Relaxed structures: Mn2Ga5

The outermost plane of Ga on both faces of a (100) film of Mn2Ga5 was replaced by Al, In or Sn. The film has 14 atoms in its cell. They relaxed, at the in-plane lattice that an earlier step gave it.

A (100) film of Mn2Ga5, about 9 Å thick, spin-polarized, relaxed in PBEsol:
14
Lattice="8.6505 0 0 0 2.6482 0 0 0 20.8852" pbc="T T F"
Ga 4.825 1.324 6.406
Mn 6.888 0 6.958
Ga 0.159 1.324 7.886
Ga 2.82 1.324 7.889
Ga 5.949 1.324 8.914
Mn 1.555 0 9.714
Ga 3.757 1.324 10.362
Ga 8.082 1.324 10.523
Mn 5.88 0 11.172
Ga 1.624 1.324 11.971
Ga 4.484 1.324 12.999
Ga 7.145 1.324 12.996
Mn 2.562 0 13.927
Ga 0.5 1.324 14.479

A (100) film of Mn2Ga5, about 9 Å thick, spin-polarized, relaxed in r2SCAN (doubtful):
14
Lattice="8.6505 0 0 0 2.6482 0 0 0 20.8852" pbc="T T F"
Ga 4.771 1.324 6.265
Mn 6.934 0 6.812
Ga 0.246 1.324 7.792
Ga 2.891 1.324 7.902
Ga 5.848 1.324 8.825
Mn 1.544 0 9.725
Ga 8.043 1.324 10.424
Ga 3.717 1.324 10.461
Mn 5.869 0 11.16
Ga 1.523 1.324 12.06
Ga 7.217 1.324 12.983
Ga 4.571 1.324 13.093
Mn 2.609 0 14.073
Ga 0.446 1.324 14.62

A (100) film of Mn2Ga5, about 9 Å thick, with Al for the outermost Ga, spin-polarized, relaxed in PBEsol:
14
Lattice="8.6505 0 0 0 2.6482 0 0 0 21.0744" pbc="T T F"
Al 4.85 1.324 6.479
Mn 6.906 0 7.061
Ga 0.18 1.324 7.975
Ga 2.822 1.324 8
Ga 5.915 1.324 8.984
Mn 1.542 0 9.835
Ga 3.736 1.324 10.477
Ga 8.062 1.324 10.597
Mn 5.867 0 11.24
Ga 1.59 1.324 12.09
Ga 4.506 1.324 13.099
Ga 7.147 1.324 13.074
Mn 2.581 0 14.014
Al 0.524 1.324 14.595

A (100) film of Mn2Ga5, about 9 Å thick, with Al for the outermost Ga, spin-polarized, relaxed in r2SCAN (doubtful):
14
Lattice="8.6505 0 0 0 2.6482 0 0 0 21.0744" pbc="T T F"
Al 4.805 1.324 6.358
Mn 6.977 0 7.034
Ga 0.348 1.324 7.827
Ga 2.923 1.324 8.058
Ga 5.707 1.324 8.908
Mn 1.528 0 9.867
Ga 7.99 1.324 10.414
Ga 3.664 1.324 10.66
Mn 5.854 0 11.207
Ga 1.382 1.324 12.166
Ga 7.248 1.324 13.016
Ga 4.673 1.324 13.248
Mn 2.651 0 14.04
Al 0.48 1.324 14.716

A (100) film of Mn2Ga5, about 9 Å thick, with In for the outermost Ga, spin-polarized, relaxed in PBEsol:
14
Lattice="8.6505 0 0 0 2.6482 0 0 0 21.0744" pbc="T T F"
In 5.511 1.324 6.374
Ga 0.449 1.324 7.41
Ga 2.933 1.324 7.981
Mn 7.261 0 8.295
Ga 5.318 1.324 9.153
Mn 1.183 0 9.642
Ga 7.622 1.324 10.426
Ga 3.296 1.324 10.649
Mn 5.508 0 11.433
Ga 0.993 1.324 11.921
Mn 2.936 0 12.779
Ga 7.258 1.324 13.094
Ga 4.774 1.324 13.664
In 1.186 1.324 14.7

A (100) film of Mn2Ga5, about 9 Å thick, with In for the outermost Ga, spin-polarized, relaxed in r2SCAN (doubtful):
14
Lattice="8.6505 0 0 0 2.6482 0 0 0 21.0744" pbc="T T F"
In 5.443 1.324 6.23
Ga 0.514 1.324 7.204
Ga 2.95 1.324 7.862
Mn 7.292 0 8.2
Ga 5.302 1.324 9.065
Mn 1.164 0 9.639
Ga 7.612 1.324 10.461
Ga 3.286 1.324 10.613
Mn 5.489 0 11.435
Ga 0.977 1.324 12.01
Mn 2.967 0 12.874
Ga 7.276 1.324 13.212
Ga 4.839 1.324 13.871
In 1.118 1.324 14.844

A (100) film of Mn2Ga5, about 9 Å thick, with Sn for the outermost Ga, spin-polarized, relaxed in PBEsol:
14
Lattice="8.6505 0 0 0 2.6482 0 0 0 21.0744" pbc="T T F"
Sn 4.735 1.324 6.113
Mn 6.882 0 7.106
Ga 0.172 1.324 7.931
Ga 2.837 1.324 8.027
Ga 5.947 1.324 8.999
Mn 1.593 0 9.818
Ga 3.786 1.324 10.506
Ga 8.111 1.324 10.569
Mn 5.918 0 11.257
Ga 1.622 1.324 12.075
Ga 7.162 1.324 13.047
Ga 4.497 1.324 13.144
Mn 2.556 0 13.969
Sn 0.41 1.324 14.962

A (100) film of Mn2Ga5, about 9 Å thick, with Sn for the outermost Ga, spin-polarized, relaxed in r2SCAN (doubtful):
14
Lattice="8.6505 0 0 0 2.6482 0 0 0 21.0744" pbc="T T F"
Sn 4.58 1.324 5.692
Mn 6.832 0 6.929
Ga 0.232 1.324 7.828
Ga 3.044 1.324 7.94
Ga 5.888 1.324 9.006
Mn 1.604 0 9.66
Ga 8.096 1.324 10.523
Ga 3.771 1.324 10.552
Mn 5.93 0 11.414
Ga 1.562 1.324 12.068
Ga 7.37 1.324 13.134
Ga 4.558 1.324 13.247
Mn 2.507 0 14.145
Sn 0.254 1.324 15.383
